Monoclinic Rb2ScSbTe4 from first principles

This crystal was derived from K2ScSbTe4 (P2/m) by replacing K by Rb.

r2SCAN: meta-GGA DFT (VASP), gave the structure
HSE06: hybrid DFT (VASP), relaxed for itself
PBEsol: plane-wave DFT (VASP), relaxed for itself

Computing times, on virtual CPUs of a shared Intel Xeon server
Method | k-points | One run
r2SCAN (VASP) | 4×6×3 | not given
PBEsol (VASP) | 4×6×3 | not given
SCAN (GPAW) | 4×6×3 | 5.2 min on 4 CPUs
mBEEF (VASP) | 4×6×3 | not given
DD-PBE0 (VASP) | 2×3×2 | not given
HSE06 (VASP) | 2×4×2 | not given
One run is the wall time to compute the 8-atom cell from scratch, at fixed geometry with those k-points, plus any analysis of its bands, orbitals and charges, which differs between methods. One run of DD-PBE0 (VASP) leaves out the run for its permittivity. Semilocal runs correct the energies, forces and stresses of HSE06 (VASP) for a coarse k-mesh, and a single run's time leaves them out.

Spin-orbit coupling is left out of the properties listed below, though the crystal holds Sb and Te. The HSE06 k-mesh is coarse, which can put its gap about 0.05 eV off.

The crystal is monoclinic (P2/m). Its primitive cell in POSCAR format:
Rb2ScSbTe4
1.0
7.7297 0 -0.0011
0 4.4206 0
-2.5131 0 8.4581
Rb Sc Sb Te
2 1 1 4
Direct
0 0 0
0.5 0.5 0
0 0.5 0.5
0.5 0 0.5
0.2214 0 0.6904
0.7786 0 0.3096
0.2575 0.5 0.3057
0.7425 0.5 0.6943

Rb has 6 Te at 3.61 to 3.70 Å; Sc has 6 Te at 2.97 to 3.00 Å; Sb has 6 Te at 3.08 to 3.09 Å.

Property | Method and value
Band gap (eV) | r2SCAN gives 1.39, HSE06 gives 1.66, PBEsol gives 1.17
Formation energy (eV/atom) | r2SCAN gives −1.048, HSE06 gives −1.006, PBEsol gives −0.872
Volume per atom (Å³) | r2SCAN gives 36.13, HSE06 gives 35.80, PBEsol gives 34.74
Bulk modulus (GPa) | r2SCAN gives 30, PBEsol gives 31
Harmonic-mean electron mass (m_e) | r2SCAN gives 0.233, PBEsol gives 0.197
Shear modulus (GPa) | r2SCAN gives 18, PBEsol gives 18

In r2SCAN the gap is direct; the valence edge is mainly Te p and Sb s; the conduction edge is mainly Sb p and Sc d.

At 0 K, PBEsol finds no imaginary vibration at the zone centre.